AlZr2Au3 (P4/mmm)

This crystal was built from MgZr2Au3 (P4/mmm) by replacing Mg by Al.

How was it computed?
Our DFT code relaxed the cell in PBEsol, with our DFT code's soft PAW datasets, plane waves to 420 eV, Gaussian smearing of 0.1 eV. A copy was also relaxed with the hybrid HSE06 (our DFT code).

Computing times, on virtual CPUs of a shared AMD EPYC server
Method | k-points | One run
PBEsol (our DFT code) | 11×11×3 | 14 s on 1 CPU
r2SCAN (our DFT code) | 11×11×3 | 32 s on 1 CPU
r2SCAN-L (VASP) | 11×11×3 | not given
HSE06 (our DFT code) | 9×9×3 | 30 s on 4 CPUs
One run is the wall time to compute the 6-atom cell from scratch, at fixed geometry with those k-points, plus any analysis of its bands, orbitals and charges, which differs between methods.

PBEsol: This metal's shear constants change too much with the k-mesh or smearing to give. The plasma energy is the unscreened one, from the bands' slopes on the Fermi surface, which was sampled on a fine grid of its own, and not on the k-mesh. It is not the plasmon's energy, which is shifted by transitions between bands. Among metals that have been measured, Drude fits to optical data mostly come within 10% of such values for simple and noble metals. They are up to about 40% lower for transition metals and their compounds, and lower still for strongly correlated ones. The mean over directions is a root mean square. Spin-orbit coupling can matter with Au: in tests on metals with 5d elements, it lowered the plasma energy by 5% typically and 17% at most. The resistivity is only the part that phonons cause in a perfect, ordered crystal, by the Boltzmann equation with harmonic phonons and no thermal expansion. In tests, half of 74 compounds measured 1.1 to 2 times r2SCAN's value, or 1.2 to 2.1 times PBEsol's, in part from their defects. A quarter measured more, carbides often several times as much, and a few about a third less than was computed. Spin-orbit coupling is left out, and can matter with Au: in tests with Ta, W, Re, Ir and Pt, leaving it out put the resistivity 4 to 36% low. The mean over directions is the inverse of the mean conductivity, and is near a polycrystal's value. HSE06 tends to make a metal's bands too wide and its moments too large, so a GGA is often nearer to measurement.

Where are the atoms?
The crystal is tetragonal (P4/mmm). Its primitive cell in JSON:
{"lattice_angstrom": [[3.0803, 0.0, 0.0], [0.0, 3.0803, 0.0], [0.0, 0.0, 11.2848]], "species": ["Al", "Zr", "Zr", "Au", "Au", "Au"], "fractional": [[0.0, 0.0, 0.0], [0.0, 0.0, 0.3225], [0.0, 0.0, 0.6775], [0.5, 0.5, 0.5], [0.5, 0.5, 0.1417], [0.5, 0.5, 0.8583]]}

What does the calculation predict?
Property | PBEsol | HSE06
Formation energy (eV/atom) | −0.540 | −0.489
Volume per atom (Å³) | 17.85 | 18.30
Resistivity from phonons at 300 K (mean over directions), in μΩ cm | 20.0 | n/a
Drude plasma energy (mean over directions), in eV | 6.24 | n/a

It has no band gap in PBEsol. It has none in HSE06 either. The force field EAM disagrees on the volume per atom, giving 19.97 Å³.

What is known of its stability?
At 0 K, PBEsol finds no imaginary vibration in a supercell of 192 atoms.